Relaxed structures from a DFT study of interstitial P in InSe (R3m)

They can include metastable forms and reference structures, such as a clean host or a free molecule. Learned potentials proposed many of the starting structures, and made any amorphous part.

A periodic cell (In24PSe24, charge -2, net moment 1 μB), relaxed in HSE06:
49
Lattice="-8.0384 2.3205 -8.4174 -2.0096 -8.1217 -8.4174 -10.048 1.1602 8.4174" pbc="T T T"
In -10.112 -5.76 -14.106
Se -10.068 -3.496 -12.732
Se -6.125 -5.957 -10.113
Se -10.011 -5.776 -9.743
Se -12.035 -2.304 -9.687
Se -7.946 -2.383 -9.589
In -11.977 -4.653 -8.457
In -16.11 -4.632 -8.455
In -7.791 -4.763 -8.377
In -9.981 -1.191 -8.426
P -5.25 -3.963 -7.048
In -16.174 -4.639 -5.675
In -12.055 -4.63 -5.684
In -14.098 -1.164 -5.651
In -10.023 -1.169 -5.651
In -5.91 -1.23 -5.728
In -8.05 -4.781 -5.61
In -4.238 -4.56 -4.918
Se -14.104 -5.765 -4.49
Se -7.974 -2.354 -4.502
Se -14.097 1.203 -4.513
Se -6.134 1.18 -4.46
Se -16.124 -2.317 -4.419
Se -12.065 -2.312 -4.418
Se -10.093 1.179 -4.448
Se -10.176 -5.818 -4.302
Se -6.282 -5.967 -3.986
Se -4.029 -2.053 -4.032
Se -14.004 -0.971 -1.669
Se -11.994 -4.657 -1.397
Se -8.062 -4.603 -1.252
Se -10.057 -1.125 -1.279
Se -16.085 2.375 -1.337
Se -6.059 -1.152 -1.201
Se -1.979 -1.173 -1.237
Se -12.041 2.305 -1.184
In -14.153 -3.425 -0.67
In -15.912 -0.022 -0.066
In -3.997 0.101 -0.076
In -12.034 -6.934 -0.044
In -6.028 -3.487 -0.007
In -10.09 -3.435 -0.018
In -12.15 -0.08 -0.023
In -8.074 0.083 -0.024
In -4.028 0.146 2.741
In -10.125 -3.458 2.777
In -12.161 -0.052 2.796
In -8.122 0.062 2.758
Se -10.088 -1.153 4.037

A periodic cell (In24PSe24, charge +1), relaxed in DD-RSH-CAM:
49
Lattice="-8.0384 2.3205 -8.4174 -2.0096 -8.1217 -8.4174 -10.048 1.1602 8.4174" pbc="T T T"
In -10.049 -5.783 -14.102
Se -9.975 -3.507 -12.796
Se -5.98 -5.782 -9.761
Se -11.96 -2.315 -9.751
Se -10.014 -5.789 -9.729
Se -7.942 -2.303 -9.692
In -12.029 -4.64 -8.481
In -7.995 -4.643 -8.46
In -15.988 -4.671 -8.429
In -9.967 -1.171 -8.443
P -5.796 -2.236 -6.245
In -3.895 -4.845 -5.804
In -12.006 -4.649 -5.677
In -7.903 -4.53 -5.674
In -14.098 -1.136 -5.74
In -16.008 -4.688 -5.633
In -10.126 -1.179 -5.647
Se -3.921 -2.346 -4.883
Se -9.987 -5.818 -4.47
Se -5.938 -5.801 -4.461
Se -16.058 -2.316 -4.455
Se -12.158 -2.324 -4.453
Se -13.999 -5.831 -4.386
Se -14.02 1.145 -4.432
Se -10.037 1.163 -4.43
In -6.567 -0.999 -4.188
Se -6.048 1.509 -4.161
Se -8.604 -2.579 -3.993
Se -13.882 -1.21 -1.469
Se -11.958 -4.707 -1.406
Se -9.97 -1.169 -1.354
Se -5.977 -1.171 -1.389
Se -12.013 2.384 -1.4
Se -7.992 -4.706 -1.316
Se -1.934 -1.193 -1.325
Se -15.983 2.264 -1.238
In -13.952 -3.503 -0.165
In -15.846 -0.094 -0.172
In -11.962 0.062 -0.195
In -10.009 -3.503 -0.099
In -5.973 -3.542 -0.117
In -8.016 0.016 -0.068
In -3.916 0.029 -0.107
In -11.846 0.123 2.57
In -10.037 -3.498 2.702
In -7.968 0.003 2.73
In -4.014 -0.003 2.712
Se -10.01 -1.163 3.937
In -9.983 1.147 8.35

A periodic cell (In24PSe24, net moment 1 μB), relaxed in DD-RSH-CAM:
49
Lattice="-8.0384 2.3205 -8.4174 -2.0096 -8.1217 -8.4174 -10.048 1.1602 8.4174" pbc="T T T"
In -10.103 -5.785 -14.084
Se -10.007 -3.514 -12.718
Se -6.176 -5.943 -9.997
Se -10.054 -5.798 -9.744
Se -12.054 -2.303 -9.701
Se -7.988 -2.361 -9.618
In -16.091 -4.62 -8.472
In -12.026 -4.646 -8.466
In -7.957 -4.73 -8.429
In -10.021 -1.171 -8.436
P -5.219 -3.94 -7.017
In -16.123 -4.617 -5.683
In -12.061 -4.621 -5.678
In -14.088 -1.153 -5.655
In -5.943 -1.198 -5.68
In -8.036 -4.745 -5.627
In -10.047 -1.162 -5.648
In -4.151 -4.556 -4.857
Se -14.087 -5.769 -4.454
Se -7.998 -2.354 -4.488
Se -14.103 1.186 -4.457
Se -6.079 1.181 -4.457
Se -10.122 -5.794 -4.354
Se -16.114 -2.301 -4.416
Se -12.068 -2.311 -4.404
Se -10.075 1.164 -4.403
Se -6.233 -5.962 -4.085
Se -4.012 -2.052 -4.062
Se -14.007 -0.968 -1.614
Se -11.992 -4.666 -1.383
Se -8.061 -4.609 -1.294
Se -1.993 -1.174 -1.273
Se -10.071 -1.144 -1.29
Se -16.098 2.349 -1.29
Se -6.059 -1.151 -1.243
Se -12.052 2.314 -1.246
In -14.144 -3.424 -0.705
In -15.959 -0.031 -0.074
In -4.009 0.028 -0.06
In -12.068 -6.948 -0.032
In -6.047 -3.478 -0.026
In -10.062 -3.447 -0.031
In -12.108 -0.032 -0.034
In -8.078 0.041 -0.031
In -10.097 -3.444 2.768
In -12.124 -0.021 2.791
In -8.097 0.044 2.762
In -4.033 0.046 2.76
Se -10.082 -1.145 4.037

A periodic cell (In24PSe24, charge -1), relaxed in DD-RSH-CAM:
49
Lattice="-8.0384 2.3205 -8.4174 -2.0096 -8.1217 -8.4174 -10.048 1.1602 8.4174" pbc="T T T"
In -10.075 -5.815 -14.078
Se -9.988 -3.444 -12.917
Se -10.216 -5.915 -10.037
Se -5.879 -5.897 -10.003
Se -8.02 -2.404 -9.676
Se -12.01 -2.36 -9.634
In -8.072 -4.908 -8.931
In -8.04 2.25 -8.456
In -16.082 -4.685 -8.448
In -11.948 -4.731 -8.448
In -4.157 -4.718 -8.395
In -10.002 -1.208 -8.402
In -6.027 -1.239 -8.392
P -7.989 -5.931 -6.714
In -16.072 -4.596 -5.666
In -14.058 -1.07 -5.692
In -11.947 -4.656 -5.63
In -4.11 -4.65 -5.571
In -5.991 -1.168 -5.595
In -10.034 -1.104 -5.617
In -8.031 -4.695 -4.588
Se -14.04 1.289 -4.554
Se -14.054 -5.798 -4.496
Se -10.112 1.221 -4.463
Se -16.046 -2.27 -4.437
Se -12.072 -2.295 -4.45
Se -3.969 -2.303 -4.361
Se -6.007 1.191 -4.409
Se -8.022 -2.124 -4.2
Se -10.337 -5.861 -3.942
Se -5.73 -5.89 -3.929
Se -1.907 -1.294 -1.383
Se -10.171 -1.244 -1.437
Se -8.026 -4.662 -1.291
Se -14.102 -1.234 -1.256
Se -6.005 -1.136 -1.292
Se -16.06 2.232 -1.262
Se -12.129 -4.666 -1.208
Se -12.039 2.269 -1.204
In -8.178 -0.044 -0.159
In -10.082 -3.483 -0.063
In -5.999 -3.454 -0.058
In -3.879 -0.016 -0.132
In -12.073 -0.095 -0.017
In -4.087 0.324 2.626
In -7.858 0.392 2.586
In -9.99 -3.373 2.724
In -11.974 -0.05 2.772
Se -9.904 -1.085 3.95

A periodic cell (In24PSe24, charge -3), relaxed in DD-RSH-CAM:
49
Lattice="-8.0384 2.3205 -8.4174 -2.0096 -8.1217 -8.4174 -10.048 1.1602 8.4174" pbc="T T T"
In -10.017 -5.622 -13.921
Se -10.112 -3.286 -12.833
Se -8.138 -2.441 -9.937
Se -12.145 -2.483 -9.785
Se -10.059 -5.856 -9.677
Se -5.991 -5.806 -9.677
In -8.028 -4.619 -8.458
In -10.098 -1.292 -8.534
In -14.052 -1.23 -8.482
In -12.109 -4.746 -8.428
In -16.15 -4.799 -8.345
In -7.95 2.152 -8.274
P -4.991 -1.707 -6.796
In -4.094 -4.133 -5.761
In -9.803 -1.025 -5.761
In -6.942 -0.591 -5.832
In -12.008 -4.625 -5.65
In -8.012 -4.466 -5.658
In -13.984 -1.161 -5.688
In -18.073 -1.18 -5.641
In -16.127 -4.765 -5.547
Se -5.949 -5.674 -4.571
Se -9.98 -5.82 -4.473
Se -15.995 -2.326 -4.452
Se -11.927 -2.265 -4.536
Se -13.962 1.186 -4.459
Se -13.992 -5.773 -4.355
Se -10.084 1.264 -4.401
Se -8.198 -2.428 -4.107
Se -6.072 1.356 -4.12
Se -3.609 -2.416 -3.885
Se -13.76 -1.383 -1.663
Se -5.994 -1.23 -1.351
Se -16.075 2.296 -1.381
Se -11.931 -4.849 -1.312
Se -8.026 -4.781 -1.219
Se -10.074 -1.213 -1.224
Se -1.91 -1.195 -1.23
Se -12.131 2.135 -1.139
In -15.942 -0.251 -0.627
In -13.886 -3.548 -0.088
In -8.022 -0.093 -0.08
In -3.989 -0.047 -0.099
In -10.04 -3.555 -0.03
In -12.249 -0.188 0.191
In -7.94 -0.005 2.698
In -3.965 0.096 2.683
In -11.992 -0.097 2.994
Se -9.796 -1.211 4.057

A periodic cell (In24PSe24, charge -2, net moment 1 μB), relaxed in DD-RSH-CAM:
49
Lattice="-8.0384 2.3205 -8.4174 -2.0096 -8.1217 -8.4174 -10.048 1.1602 8.4174" pbc="T T T"
In -10.112 -5.762 -14.098
Se -10.069 -3.494 -12.73
Se -6.12 -5.953 -10.124
Se -10.011 -5.774 -9.755
Se -12.035 -2.303 -9.696
Se -7.945 -2.385 -9.596
In -11.976 -4.652 -8.465
In -16.11 -4.635 -8.463
In -7.792 -4.768 -8.386
In -9.981 -1.191 -8.434
P -5.254 -3.962 -7.046
In -16.175 -4.639 -5.666
In -12.054 -4.631 -5.676
In -5.912 -1.231 -5.721
In -8.047 -4.776 -5.602
In -14.099 -1.164 -5.643
In -10.022 -1.169 -5.642
In -4.243 -4.558 -4.906
Se -14.105 -5.76 -4.478
Se -7.975 -2.352 -4.489
Se -14.097 1.205 -4.507
Se -6.134 1.176 -4.453
Se -16.121 -2.319 -4.405
Se -12.064 -2.312 -4.412
Se -10.092 1.178 -4.436
Se -10.172 -5.816 -4.294
Se -6.283 -5.968 -3.977
Se -4.026 -2.051 -4.029
Se -14.008 -0.973 -1.681
Se -11.997 -4.66 -1.406
Se -8.067 -4.603 -1.257
Se -10.055 -1.121 -1.291
Se -16.085 2.371 -1.345
Se -6.062 -1.155 -1.213
Se -1.981 -1.172 -1.245
Se -12.039 2.302 -1.191
In -14.154 -3.423 -0.677
In -12.034 -6.936 -0.052
In -15.911 -0.024 -0.073
In -4.002 0.102 -0.086
In -6.029 -3.488 -0.015
In -10.096 -3.43 -0.026
In -12.151 -0.086 -0.032
In -8.072 0.085 -0.032
In -4.024 0.146 2.748
In -10.12 -3.459 2.786
In -12.152 -0.048 2.804
In -8.126 0.062 2.767
Se -10.087 -1.158 4.05

A periodic cell (In24PSe24, net moment 1 μB), relaxed in HSE06:
49
Lattice="-8.0384 2.3205 -8.4174 -2.0096 -8.1217 -8.4174 -10.048 1.1602 8.4174" pbc="T T T"
In -10.052 -5.856 -14.091
Se -10.038 -3.503 -12.891
Se -10.256 -5.865 -10.013
Se -5.844 -5.865 -9.996
Se -8.041 -2.259 -9.761
Se -12.052 -2.318 -9.664
In -8.057 -4.748 -9.12
In -12.02 -4.666 -8.462
In -4.079 -4.655 -8.451
In -8.05 2.275 -8.45
In -16.082 -4.653 -8.436
In -10.054 -1.162 -8.429
P -8.032 -6.011 -7.008
In -11.999 -4.676 -5.663
In -16.082 -4.64 -5.668
In -14.066 -1.158 -5.659
In -10.053 -1.214 -5.661
In -6.002 -1.206 -5.653
In -4.074 -4.667 -5.647
In -8.023 -4.78 -4.862
Se -14.057 -5.828 -4.487
Se -14.063 1.205 -4.495
Se -12.067 -2.351 -4.414
Se -16.071 -2.322 -4.411
Se -4.008 -2.348 -4.387
Se -10.031 1.084 -4.417
Se -6.013 1.128 -4.416
Se -8.02 -2.259 -4.303
Se -10.27 -5.906 -4.087
Se -5.783 -5.922 -4.081
Se -8.027 -4.644 -1.273
Se -14.075 -1.18 -1.303
Se -10.075 -1.185 -1.329
Se -2.005 -1.199 -1.293
Se -16.064 2.278 -1.267
Se -12.08 -4.655 -1.225
Se -6.033 -1.108 -1.197
Se -12.064 2.3 -1.237
In -8.097 0.088 -0.057
In -10.056 -3.471 -0.035
In -6.025 -3.462 -0.013
In -16.059 -0.038 -0.016
In -12.058 -0.044 -0.036
In -3.987 0.099 -0.025
In -10.032 -3.476 2.732
In -12.051 -0.055 2.736
In -8.068 0.086 2.742
In -3.96 0.058 2.76
Se -10.054 -1.184 4.014

A periodic cell (In24PSe24, net moment 1 μB), relaxed in DD-RSH-CAM:
49
Lattice="-8.0384 2.3205 -8.4174 -2.0096 -8.1217 -8.4174 -10.048 1.1602 8.4174" pbc="T T T"
In -10.054 -5.856 -14.083
Se -10.037 -3.503 -12.882
Se -10.256 -5.862 -10.022
Se -5.843 -5.864 -10.004
Se -8.041 -2.263 -9.766
Se -12.052 -2.316 -9.675
In -8.057 -4.754 -9.126
In -12.022 -4.664 -8.471
In -4.078 -4.652 -8.46
In -8.05 2.275 -8.46
In -16.083 -4.654 -8.444
In -10.054 -1.16 -8.437
P -8.032 -6.019 -7.004
In -11.999 -4.675 -5.654
In -16.083 -4.64 -5.659
In -10.053 -1.215 -5.652
In -4.071 -4.665 -5.639
In -14.066 -1.158 -5.65
In -6 -1.207 -5.644
In -8.024 -4.786 -4.848
Se -14.057 -5.829 -4.478
Se -14.063 1.205 -4.486
Se -12.067 -2.351 -4.403
Se -16.072 -2.322 -4.402
Se -4.007 -2.348 -4.376
Se -10.034 1.084 -4.408
Se -6.015 1.128 -4.408
Se -8.019 -2.261 -4.298
Se -10.272 -5.907 -4.076
Se -5.78 -5.922 -4.075
Se -8.027 -4.643 -1.282
Se -14.075 -1.178 -1.315
Se -10.073 -1.184 -1.34
Se -2.006 -1.197 -1.304
Se -16.064 2.278 -1.278
Se -12.08 -4.654 -1.233
Se -6.034 -1.108 -1.208
Se -12.065 2.298 -1.244
In -8.096 0.091 -0.066
In -10.056 -3.468 -0.044
In -6.024 -3.461 -0.022
In -16.058 -0.038 -0.024
In -12.057 -0.046 -0.045
In -3.988 0.099 -0.035
In -10.032 -3.476 2.741
In -12.051 -0.056 2.745
In -8.067 0.088 2.751
In -3.961 0.059 2.767
Se -10.052 -1.183 4.022

A periodic cell (In24PSe24, atomic moments summing to 0.5 μB), relaxed in r2SCAN+rVV10:
49
Lattice="-8.0384 2.3205 -8.4174 -2.0096 -8.1217 -8.4174 -10.048 1.1602 8.4174" pbc="T T T"
In -10.053 -5.864 -14.079
Se -10.028 -3.568 -12.815
Se -8.253 -2.379 -10.035
Se -10.075 -5.823 -9.766
Se -12.059 -2.344 -9.664
Se -6.031 -5.746 -9.634
In -12.064 -4.692 -8.457
In -8.096 -4.546 -8.48
In -10.008 -1.174 -8.465
In -16.057 -4.675 -8.438
P -6.028 -2.551 -7.014
In -16.05 -4.696 -5.653
In -12.055 -4.7 -5.682
In -3.952 -4.593 -5.654
In -8.067 -4.548 -5.675
In -18.088 -1.218 -5.67
In -14.074 -1.157 -5.663
In -9.987 -1.197 -5.662
In -6.011 -1.313 -4.866
Se -6.027 -5.753 -4.474
Se -12.047 -2.35 -4.472
Se -14.054 -5.825 -4.359
Se -10.053 -5.826 -4.387
Se -16.059 -2.361 -4.4
Se -10.057 1.126 -4.392
Se -14.061 1.163 -4.39
Se -6.01 1.213 -4.287
Se -8.265 -2.425 -4.064
Se -3.765 -2.449 -4.066
Se -13.88 -1.215 -1.597
Se -16.075 2.385 -1.366
Se -12.056 -4.68 -1.312
Se -8.025 -4.679 -1.289
Se -6.02 -1.164 -1.287
Se -2.003 -1.147 -1.267
Se -12.07 2.304 -1.334
Se -10.072 -1.174 -1.234
In -16.1 -0.105 -0.702
In -10.063 -3.53 -0.034
In -6.033 -3.495 -0.017
In -14.038 -3.37 -0.025
In -12.119 -0.004 -0.034
In -8.047 0.014 -0.034
In -4.017 0.022 -0.013
In -8.024 0.002 2.735
In -12.114 -0.019 2.773
In -4.016 0.002 2.763
Se -10.041 -1.182 3.962
In -10.05 1.16 8.403
